Relaxed structures: ZnSe

One point defect at a time was put into ZnSe: Se vacancy; Zn vacancy; Zn interstitial. The perfect cell has 32 atoms. Its lattice was held, and the atoms relaxed.

A neutral Zn interstitial in ZnSe (F-43m), 32-atom cell, relaxed in PBEsol (GPAW):
{"group": "I-43m", "cell": {"a": 11.261}, "sites": [["Se", "8c", 0.2483, 0.2483, 0.2483], ["Se", "12d", 0, 0.25, 0.5], ["Se", "12e", 0, 0, 0.2591], ["Zn", "2a", 0, 0, 0], ["Zn", "8c", 0.1284, 0.1284, 0.8716], ["Zn", "24g", 0.1211, 0.3743, 0.6257]]}
